Relaxed structures: KCl3

In KCl3, one Cl atom in 24 (4-fold site) was replaced by S, Te or I. All runs used one cell of 32 atoms, in which the atoms and the lattice relaxed.

KCl3 (P-1), relaxed in r2SCAN:
{"group": "P-1", "cell": {"a": 5.464, "b": 6.13, "c": 7.877, "alpha": 101.71, "beta": 93.99, "gamma": 92.46}, "sites": [["Cl", "2i", 0.1725, 0.1664, 0.9255], ["Cl", "2i", 0.2419, 0.7047, 0.449], ["Cl", "2i", 0.451, 0.2404, 0.7592], ["K", "2i", 0.2318, 0.1878, 0.3441]]}

KCl3 (P-1), relaxed in PBEsol:
{"group": "P-1", "cell": {"a": 5.476, "b": 6.163, "c": 7.752, "alpha": 101.33, "beta": 92.36, "gamma": 93.59}, "sites": [["Cl", "2i", 0.1628, 0.1506, 0.9197], ["Cl", "2i", 0.2424, 0.6969, 0.4505], ["Cl", "2i", 0.4496, 0.2328, 0.7505], ["K", "2i", 0.2387, 0.1863, 0.3398]]}

S substituting for Cl (4-fold site) in KCl3 (P-1), 1 in 24, spin-polarized, relaxed in r2SCAN:
32
Lattice="4.7855 4.5051 7.8686 6.1685 -4.4258 -8.0486 0.0842 7.6163 -7.5053" pbc="T T T"
K 7.33 3.796 -13.009
Cl 4.619 4.036 -11.35
S 8.649 3.701 -9.365
Cl 6.863 3.235 -8.419
Cl 4.892 0.801 -7.237
Cl 10.159 6.383 -7.086
Cl 4.606 6.218 -7.048
Cl 3.336 -0.081 -5.954
Cl 8.565 5.753 -5.772
Cl 3.053 5.686 -5.666
K 6.918 2.266 -5.141
K 1.471 2.335 -5.026
K 6.621 8.24 -5.013
Cl 7.061 -0.889 -4.506
Cl 6.787 5.173 -4.115
Cl 1.321 5.234 -3.885
Cl 9.687 2.522 -3.562
Cl 3.919 8.466 -3.476
Cl 4.239 2.531 -3.433
K 4.381 -0.669 -2.801
K 9.523 5.47 -2.574
K 4.107 5.491 -2.437
Cl 7.966 1.732 -1.996
Cl 2.49 1.736 -1.902
Cl 7.648 8.006 -1.797
Cl 0.903 0.906 -0.656
Cl 6.405 0.896 -0.719
Cl 6.063 7.428 -0.443
Cl 4.276 5.113 0.781
Cl 2.677 4.305 2.009
Cl 6.428 3.599 3.462
K 3.647 3.709 5.169

S substituting for Cl (4-fold site) in KCl3 (P-1), 1 in 24, spin-polarized, relaxed in PBEsol:
32
Lattice="4.8067 4.5042 7.8552 6.1407 -4.543 -7.9338 -0.0649 7.5673 -7.3744" pbc="T T T"
K 7.186 3.617 -12.797
Cl 4.457 3.943 -11.15
S 8.601 3.507 -9.239
Cl 6.777 3.083 -8.286
Cl 4.88 0.8 -7.08
Cl 4.523 6.243 -6.854
Cl 10.041 6.303 -6.846
Cl 3.306 -0.124 -5.83
Cl 2.942 5.667 -5.492
Cl 8.435 5.651 -5.53
K 6.891 2.162 -5.023
K 1.429 2.271 -4.983
K 6.525 8.123 -4.891
Cl 7.031 -1.061 -4.368
Cl 6.694 5.033 -3.949
Cl 1.228 5.147 -3.818
Cl 4.168 2.492 -3.359
Cl 9.63 2.456 -3.415
Cl 3.808 8.427 -3.356
K 4.316 -0.738 -2.711
K 9.416 5.372 -2.384
K 3.977 5.407 -2.315
Cl 7.932 1.616 -1.946
Cl 2.441 1.668 -1.903
Cl 7.512 7.876 -1.706
Cl 0.836 0.831 -0.663
Cl 6.344 0.762 -0.689
Cl 5.893 7.282 -0.378
Cl 4.233 5.156 0.884
Cl 2.636 4.309 2.114
Cl 6.431 3.501 3.479
K 3.602 3.673 5.233

Te substituting for Cl (4-fold site) in KCl3 (P-1), 1 in 24, spin-polarized, relaxed in r2SCAN:
32
Lattice="4.8499 4.2284 7.5387 6.1025 -4.1264 -7.6407 0.0521 8.1372 -7.7447" pbc="T T T"
K 7.255 4.462 -12.883
Cl 4.554 4.715 -11.171
K 4.747 1.61 -10.296
Te 8.27 4.308 -9.227
Cl 6.289 3.437 -8.027
Cl 4.67 6.941 -7.256
Cl 10.153 6.994 -7.337
Cl 4.841 0.613 -7.155
Cl 8.593 6.212 -6.01
Cl 3.144 6.188 -5.948
Cl 3.299 -0.102 -5.841
K 6.66 8.653 -5.191
K 6.903 2.409 -5.127
K 1.462 2.437 -5.018
Cl 7.099 -0.687 -4.399
Cl 6.881 5.474 -4.43
Cl 1.396 5.516 -4.247
Cl 3.921 8.864 -3.594
Cl 4.23 2.729 -3.486
Cl 9.654 2.819 -3.533
K 4.194 5.725 -2.757
K 4.388 -0.411 -2.716
Cl 7.64 8.248 -2.007
Cl 2.455 2.022 -1.872
Cl 7.912 2.061 -1.926
Cl 6.077 7.499 -0.707
Cl 0.874 1.258 -0.62
Cl 6.366 1.251 -0.638
Cl 4.398 4.923 0.428
Cl 2.794 4.165 1.665
Cl 6.413 3.485 3.383
K 3.691 3.784 4.861

Te substituting for Cl (4-fold site) in KCl3 (P-1), 1 in 24, spin-polarized, relaxed in PBEsol:
32
Lattice="4.7976 4.357 7.6288 6.1135 -4.3649 -7.7179 -0.0359 7.9946 -7.5622" pbc="T T T"
K 7.184 4.133 -12.854
Cl 4.515 4.403 -11.096
K 4.704 1.325 -10.149
Te 8.323 4.008 -9.187
Cl 6.29 3.288 -7.976
Cl 10.086 6.685 -7.146
Cl 4.589 6.776 -7.054
Cl 4.654 0.932 -6.946
Cl 8.518 5.974 -5.799
Cl 3.168 -0.082 -5.698
Cl 3.04 6.08 -5.715
K 6.601 8.429 -5.083
K 6.858 2.306 -5.041
K 1.447 2.459 -5.01
Cl 7.049 -0.902 -4.436
Cl 6.823 5.3 -4.213
Cl 1.335 5.449 -4.06
Cl 3.84 8.771 -3.508
Cl 4.166 2.662 -3.395
Cl 9.61 2.692 -3.429
K 4.333 -0.624 -2.705
K 4.116 5.627 -2.575
Cl 7.911 1.829 -1.951
Cl 2.451 1.803 -1.936
Cl 7.541 8.13 -1.912
Cl 0.871 0.921 -0.706
Cl 6.341 0.952 -0.697
Cl 5.907 7.48 -0.624
Cl 4.285 5.196 0.638
Cl 2.681 4.323 1.837
Cl 6.347 3.328 3.451
K 3.62 3.777 4.923

I substituting for Cl (4-fold site) in KCl3 (P-1), 1 in 24, relaxed in r2SCAN:
32
Lattice="4.7801 4.3494 7.6369 6.1751 -4.258 -7.8356 0.1081 7.9988 -7.6718" pbc="T T T"
K 7.341 4.246 -12.962
Cl 4.636 4.52 -11.222
K 4.89 1.424 -10.401
I 8.284 4.021 -9.518
Cl 6.401 3.322 -8.062
Cl 10.156 6.949 -7.318
Cl 4.907 0.56 -7.193
Cl 4.679 6.938 -7.202
Cl 8.621 6.15 -6
Cl 3.361 -0.179 -5.903
Cl 3.132 6.112 -5.922
K 6.699 8.563 -5.158
K 6.965 2.368 -5.131
Cl 7.159 -0.767 -4.424
Cl 6.912 5.402 -4.379
Cl 1.393 5.322 -4.333
Cl 9.734 2.753 -3.59
Cl 4.246 2.626 -3.549
Cl 3.985 8.829 -3.474
K 4.415 -0.492 -2.752
K 4.19 5.612 -2.789
Cl 7.983 2.011 -1.985
Cl 7.654 8.142 -1.97
Cl 2.493 1.955 -1.905
Cl 6.418 1.232 -0.7
Cl 6.098 7.366 -0.681
Cl 0.924 1.233 -0.607
Cl 4.268 4.984 0.475
Cl 2.715 4.222 1.783
K 6.253 6.64 2.554
Cl 6.385 3.518 3.407
K 3.713 3.864 4.985

I substituting for Cl (4-fold site) in KCl3 (P-1), 1 in 24, relaxed in PBEsol:
32
Lattice="4.7806 4.4124 7.6737 6.1831 -4.4292 -7.8156 -0.007 7.9042 -7.5168" pbc="T T T"
K 7.277 4.026 -12.845
Cl 4.559 4.342 -11.063
K 4.804 1.212 -10.252
I 8.25 3.78 -9.455
Cl 6.368 3.054 -8.008
Cl 10.079 6.816 -7.1
Cl 4.84 0.616 -7.023
Cl 4.599 6.884 -6.98
Cl 8.531 6.015 -5.78
Cl 3.298 -0.217 -5.747
Cl 3.031 6.051 -5.703
K 6.928 2.248 -5.053
K 6.652 8.445 -5.018
Cl 7.149 -0.936 -4.363
Cl 1.33 5.232 -4.191
Cl 6.857 5.245 -4.223
Cl 4.194 2.573 -3.473
Cl 9.689 2.64 -3.493
Cl 3.917 8.812 -3.382
K 4.38 -0.599 -2.674
K 4.12 5.531 -2.646
Cl 7.974 1.854 -1.976
Cl 2.474 1.841 -1.934
Cl 7.597 7.995 -1.88
Cl 6.386 1.058 -0.698
Cl 0.883 1.081 -0.649
Cl 6.001 7.219 -0.609
Cl 4.214 5.106 0.611
Cl 2.652 4.297 1.911
K 6.223 6.65 2.624
Cl 6.373 3.441 3.495
K 3.679 3.882 5.037
